Relaxed structures: Mg4CeNdSi4

Shear strain was applied to Mg4CeNdSi4 between [110] and [001]. The strain is the decrease of the right angle between them, in hundredths of a radian. Indices refer to the conventional cell of the ordered crystal (I4/mmm). On the tetragonal axes of the simpler crystal in which Nd and Ce aren't told apart, [001] is of the type <001> and [110] is of the type <100>. Only the atoms relaxed in the strained cells.

Mg4CeNdSi4 (I4/mmm), spin-polarized, relaxed in HSE06:
{"group": "I4/mmm", "cell": {"a": 6.013, "c": 11.6}, "sites": [["Ce", "2b", 0, 0, 0.5], ["Mg", "8f", 0.25, 0.25, 0.25], ["Nd", "2a", 0, 0, 0], ["Si", "8g", 0, 0.5, 0.099]]}

Mg4CeNdSi4 (I4/mmm), +2.25% shear strain between [110] and [001], spin-polarized, relaxed in PBEsol:
{"group": "C2/m", "cell": {"a": 8.372, "b": 8.372, "c": 7.063, "beta": 125.05}, "sites": [["Ce", "2b", 0, 0.5, 0], ["Mg", "2c", 0, 0, 0.5], ["Mg", "2d", 0, 0.5, 0.5], ["Mg", "4f", 0.25, 0.25, 0.5], ["Nd", "2a", 0, 0, 0], ["Si", "8j", 0.15, 0.2499, 0.8031]]}
